Relaxed structures: Zr5InPb3

In Zr5InPb3, one In atom in 4 was replaced by Cd, Sn or Hg. All runs used one cell of 36 atoms, in which the atoms and the lattice relaxed.

Zr5InPb3 (P63/mcm), relaxed in SOGGA (VASP):
{"group": "P6_3/mcm", "cell": {"a": 8.795, "c": 5.933}, "sites": [["In", "2b", 0, 0, 0], ["Pb", "6g", 0, 0.382, 0.75], ["Zr", "4d", "1/3", "2/3", 0], ["Zr", "6g", 0, 0.2803, 0.25]]}

Cd substituting for In in Zr5InPb3 (P63/mcm), 1 in 4, relaxed in r2SCAN (our DFT code):
{"group": "P-31m", "cell": {"a": 8.892, "c": 12.035}, "sites": [["Cd", "1a", 0, 0, 0], ["In", "1b", 0, 0, 0.5], ["In", "2e", 0, 0, 0.249], ["Pb", "6k", 0, 0.3813, 0.8755], ["Pb", "6k", 0, 0.3833, 0.375], ["Zr", "2c", "1/3", "2/3", 0], ["Zr", "2d", "1/3", "2/3", 0.5], ["Zr", "4h", "1/3", "2/3", 0.2496], ["Zr", "6k", 0, 0.2783, 0.6251], ["Zr", "6k", 0, 0.2793, 0.1261]]}

Cd substituting for In in Zr5InPb3 (P63/mcm), 1 in 4, relaxed in PBEsol (our DFT code):
{"group": "P-31m", "cell": {"a": 8.807, "c": 11.909}, "sites": [["Cd", "1a", 0, 0, 0], ["In", "1b", 0, 0, 0.5], ["In", "2e", 0, 0, 0.2488], ["Pb", "6k", 0, 0.3804, 0.8754], ["Pb", "6k", 0, 0.3822, 0.3751], ["Zr", "2c", "1/3", "2/3", 0], ["Zr", "2d", "1/3", "2/3", 0.5], ["Zr", "4h", "1/3", "2/3", 0.2497], ["Zr", "6k", 0, 0.2794, 0.6252], ["Zr", "6k", 0, 0.2804, 0.1258]]}

Cd substituting for In in Zr5InPb3 (P63/mcm), 1 in 4, relaxed in SOGGA (VASP):
{"group": "P-31m", "cell": {"a": 8.783, "c": 11.875}, "sites": [["Cd", "1a", 0, 0, 0], ["In", "1b", 0, 0, 0.5], ["In", "2e", 0, 0, 0.2489], ["Pb", "6k", 0, 0.3803, 0.8754], ["Pb", "6k", 0, 0.3821, 0.3751], ["Zr", "2c", "1/3", "2/3", 0], ["Zr", "2d", "1/3", "2/3", 0.5], ["Zr", "4h", "1/3", "2/3", 0.2497], ["Zr", "6k", 0, 0.2797, 0.6252], ["Zr", "6k", 0, 0.2807, 0.1258]]}

Cd substituting for In in Zr5InPb3 (P63/mcm), 1 in 4, relaxed in HSE06 (our DFT code):
{"group": "P-31m", "cell": {"a": 8.858, "c": 12.001}, "sites": [["Cd", "1a", 0, 0, 0], ["In", "1b", 0, 0, 0.5], ["In", "2e", 0, 0, 0.2492], ["Pb", "6k", 0, 0.3815, 0.8755], ["Pb", "6k", 0, 0.3837, 0.3751], ["Zr", "2c", "1/3", "2/3", 0], ["Zr", "2d", "1/3", "2/3", 0.5], ["Zr", "4h", "1/3", "2/3", 0.2495], ["Zr", "6k", 0, 0.2783, 0.6251], ["Zr", "6k", 0, 0.2793, 0.1264]]}

Sn substituting for In in Zr5InPb3 (P63/mcm), 1 in 4, relaxed in r2SCAN (our DFT code):
{"group": "P-31m", "cell": {"a": 8.917, "c": 12.008}, "sites": [["In", "1b", 0, 0, 0.5], ["In", "2e", 0, 0, 0.2514], ["Pb", "6k", 0, 0.3827, 0.3749], ["Pb", "6k", 0, 0.3853, 0.8745], ["Sn", "1a", 0, 0, 0], ["Zr", "2c", "1/3", "2/3", 0], ["Zr", "2d", "1/3", "2/3", 0.5], ["Zr", "4h", "1/3", "2/3", 0.2504], ["Zr", "6k", 0, 0.278, 0.1244], ["Zr", "6k", 0, 0.2797, 0.6252]]}

Sn substituting for In in Zr5InPb3 (P63/mcm), 1 in 4, relaxed in PBEsol (our DFT code):
{"group": "P-31m", "cell": {"a": 8.829, "c": 11.885}, "sites": [["In", "1b", 0, 0, 0.5], ["In", "2e", 0, 0, 0.2513], ["Pb", "6k", 0, 0.3817, 0.3748], ["Pb", "6k", 0, 0.3841, 0.8744], ["Sn", "1a", 0, 0, 0], ["Zr", "2c", "1/3", "2/3", 0], ["Zr", "2d", "1/3", "2/3", 0.5], ["Zr", "4h", "1/3", "2/3", 0.2503], ["Zr", "6k", 0, 0.2792, 0.1242], ["Zr", "6k", 0, 0.2809, 0.625]]}

Sn substituting for In in Zr5InPb3 (P63/mcm), 1 in 4, relaxed in SOGGA (VASP):
{"group": "P-31m", "cell": {"a": 8.804, "c": 11.852}, "sites": [["In", "1b", 0, 0, 0.5], ["In", "2e", 0, 0, 0.2513], ["Pb", "6k", 0, 0.3815, 0.3748], ["Pb", "6k", 0, 0.3839, 0.8744], ["Sn", "1a", 0, 0, 0], ["Zr", "2c", "1/3", "2/3", 0], ["Zr", "2d", "1/3", "2/3", 0.5], ["Zr", "4h", "1/3", "2/3", 0.2503], ["Zr", "6k", 0, 0.2794, 0.1242], ["Zr", "6k", 0, 0.2811, 0.625]]}

Sn substituting for In in Zr5InPb3 (P63/mcm), 1 in 4, relaxed in HSE06 (our DFT code):
{"group": "P-31m", "cell": {"a": 8.883, "c": 11.968}, "sites": [["In", "1b", 0, 0, 0.5], ["In", "2e", 0, 0, 0.2513], ["Pb", "6k", 0, 0.383, 0.375], ["Pb", "6k", 0, 0.3857, 0.8744], ["Sn", "1a", 0, 0, 0], ["Zr", "2c", "1/3", "2/3", 0], ["Zr", "2d", "1/3", "2/3", 0.5], ["Zr", "4h", "1/3", "2/3", 0.2504], ["Zr", "6k", 0, 0.278, 0.1243], ["Zr", "6k", 0, 0.2798, 0.6253]]}

Hg substituting for In in Zr5InPb3 (P63/mcm), 1 in 4, relaxed in r2SCAN (our DFT code):
{"group": "P-31m", "cell": {"a": 8.894, "c": 12.042}, "sites": [["Hg", "1a", 0, 0, 0], ["In", "1b", 0, 0, 0.5], ["In", "2e", 0, 0, 0.2503], ["Pb", "6k", 0, 0.3825, 0.8753], ["Pb", "6k", 0, 0.3832, 0.375], ["Zr", "2c", "1/3", "2/3", 0], ["Zr", "2d", "1/3", "2/3", 0.5], ["Zr", "4h", "1/3", "2/3", 0.2499], ["Zr", "6k", 0, 0.2781, 0.1257], ["Zr", "6k", 0, 0.2786, 0.6252]]}

Hg substituting for In in Zr5InPb3 (P63/mcm), 1 in 4, relaxed in PBEsol (our DFT code):
{"group": "P-31m", "cell": {"a": 8.809, "c": 11.914}, "sites": [["Hg", "1a", 0, 0, 0], ["In", "1b", 0, 0, 0.5], ["In", "2e", 0, 0, 0.25], ["Pb", "6k", 0, 0.3815, 0.8752], ["Pb", "6k", 0, 0.3822, 0.375], ["Zr", "2c", "1/3", "2/3", 0], ["Zr", "2d", "1/3", "2/3", 0.5], ["Zr", "4h", "1/3", "2/3", 0.2499], ["Zr", "6k", 0, 0.2794, 0.1255], ["Zr", "6k", 0, 0.2797, 0.6253]]}

Hg substituting for In in Zr5InPb3 (P63/mcm), 1 in 4, relaxed in SOGGA (VASP):
{"group": "P-31m", "cell": {"a": 8.785, "c": 11.88}, "sites": [["Hg", "1a", 0, 0, 0], ["In", "1b", 0, 0, 0.5], ["In", "2e", 0, 0, 0.25], ["Pb", "6k", 0, 0.3814, 0.8752], ["Pb", "6k", 0, 0.382, 0.3751], ["Zr", "2c", "1/3", "2/3", 0], ["Zr", "2d", "1/3", "2/3", 0.5], ["Zr", "4h", "1/3", "2/3", 0.2499], ["Zr", "6k", 0, 0.2797, 0.1255], ["Zr", "6k", 0, 0.28, 0.6252]]}

Hg substituting for In in Zr5InPb3 (P63/mcm), 1 in 4, relaxed in HSE06 (our DFT code):
{"group": "P-31m", "cell": {"a": 8.86, "c": 12.005}, "sites": [["Hg", "1a", 0, 0, 0], ["In", "1b", 0, 0, 0.5], ["In", "2e", 0, 0, 0.2503], ["Pb", "6k", 0, 0.3827, 0.8753], ["Pb", "6k", 0, 0.3835, 0.3751], ["Zr", "2c", "1/3", "2/3", 0], ["Zr", "2d", "1/3", "2/3", 0.5], ["Zr", "4h", "1/3", "2/3", 0.2498], ["Zr", "6k", 0, 0.278, 0.1258], ["Zr", "6k", 0, 0.2786, 0.6251]]}
